Computed properties of Pd2Ag7 (P-31m)

The starting structure is a calculated one from the Alexandria database (agm005532513).

r2SCAN: meta-GGA DFT (our DFT code), gave the structure
PBEsol: plane-wave DFT (our DFT code), relaxed for itself
PET-OMat-S: machine-learned potential, relaxed for itself

Computing times, on virtual CPUs of a shared AMD EPYC server
Method | k-points | One run
r2SCAN (our DFT code) | 7×7×4 | 52 s on 1 CPU
r2SCAN (VASP) | 7×7×4 | not given
PBEsol (our DFT code) | 7×7×4 | 42 s on 1 CPU
MS1 (VASP) | 7×7×4 | not given
r2SCAN+SOC (our DFT code) | 7×7×4 | 2.2 min on 2 CPUs
HSE06 (our DFT code) | 7×7×4 | 76 s on 8 CPUs
PET-OMat-S | n/a | under 1 s on 1 CPU
One run is the wall time to compute the 9-atom cell from scratch, at fixed geometry with those k-points, plus any analysis of its bands, orbitals and charges, which differs between methods.

The density of states is a broadened average over interpolated bands, and can be 20% or more from the value at the Fermi level itself.

Property | Method and value
Formation energy (eV/atom) | r2SCAN gives −0.050, PBEsol gives −0.034, PET-OMat-S gives −0.048
Volume per atom (Å³) | r2SCAN gives 16.65, PBEsol gives 16.09, PET-OMat-S gives 17.13
Bulk modulus (GPa) | PBEsol gives 136, PET-OMat-S gives 101
Density of states at E_F (states/eV per atom) | r2SCAN gives 0.32, PBEsol gives 0.34
Shear modulus (GPa) | PBEsol gives 40, PET-OMat-S gives 30
Debye temperature from elasticity (K) | PBEsol gives 252, PET-OMat-S gives 221
Highest phonon at Γ (cm⁻¹) | PBEsol gives 176, PET-OMat-S gives 155

It has no band gap in r2SCAN. It has none in HSE06 either. With 9×9×6 k-points in place of 7×7×4, r2SCAN gives a density of states at E_F of 0.29 states/eV per atom.

At 0 K, PBEsol finds no imaginary vibration at the zone centre.

{"space_group": "P-31m (No. 162)", "abc_angstrom": [4.97, 4.97, 7.003], "angles": [90, 90, 120], "sites": [["Pd", "2c", 0.3333, 0.6667, 0], ["Ag", "1a", 0, 0, 0], ["Ag", "6k", 0, 0.335, 0.3304]]}